Computed properties of RbCsAg2Au2P2 (C2)

RbCsAg2Au2P2 was derived from RbKAu4P2 (I-4) by replacing K by Cs, then replacing 50% of the Au by Ag in an ordered pattern.

Structure relaxed by r2SCAN in our DFT code. Also run on that structure: the hybrid HSE06 (our DFT code) and the hybrid HISS+SOC (our DFT code). Relaxed separately: PBEsol (our DFT code).

Computing times, on virtual CPUs of a shared AMD EPYC server
Method | k-points | One run
r2SCAN (our DFT code) | 5×5×5 | 2.1 min on 1 CPU
PBEsol (our DFT code) | 5×5×5 | 84 s on 1 CPU
r2SCAN+D3(BJ)-ATM (our DFT code) | 5×5×5 | 72 s on 1 CPU
TM (VASP) | 5×5×5 | not given
HSE06 (our DFT code) | 3×3×3 | 77 s on 1 CPU
HISS+SOC (our DFT code) | 3×3×3 | 3.4 min on 4 CPUs
One run is the wall time to compute the 8-atom cell from scratch, at fixed geometry with those k-points, plus any analysis of its bands, orbitals and charges, which differs between methods.

The formation energy's elemental references include orthorhombic P. HISS is a doubly range-separated hybrid on PBE, with exact exchange only at middle range.

{"space_group": "C2 (No. 5)", "abc_angstrom": [8.427, 8.297, 8.288], "angles": [90, 117.27, 90], "sites": [["P", "2a", 0, 0.5066, 0], ["P", "2b", 0, 0.2406, 0.5], ["Cs", "2b", 0, 0.747, 0.5], ["Rb", "2a", 0, 0.0078, 0], ["Ag", "4c", 0.2495, 0.6255, 0.2476], ["Au", "4c", 0.0013, 0.3734, 0.7512]]}

Property | Method and value
Band gap (eV) | r2SCAN gives 1.19, HSE06 gives 1.52, PBEsol gives 0.80, HISS+SOC gives 1.56
Formation energy (eV/atom) | r2SCAN gives −0.358, PBEsol gives −0.264
Volume per atom (Å³) | r2SCAN gives 32.19, PBEsol gives 31.24
Bulk modulus (GPa) | PBEsol gives 34
Harmonic-mean hole mass (m_e) | r2SCAN gives 0.35, PBEsol gives 0.25
Shear modulus (GPa) | PBEsol gives 6

In r2SCAN the gap is direct. TM in the program VASP disagrees on the formation energy, giving −0.131 eV/atom.

At 0 K, r2SCAN finds no imaginary vibration at the zone centre, though the machine-learned potential PET-OMat-S finds a vibration that is very soft or unstable. Its r2SCAN energy of mixing from RbCsAu4P2 and RbCsAg4P2 in the I-4m2 structure is −7 meV/atom.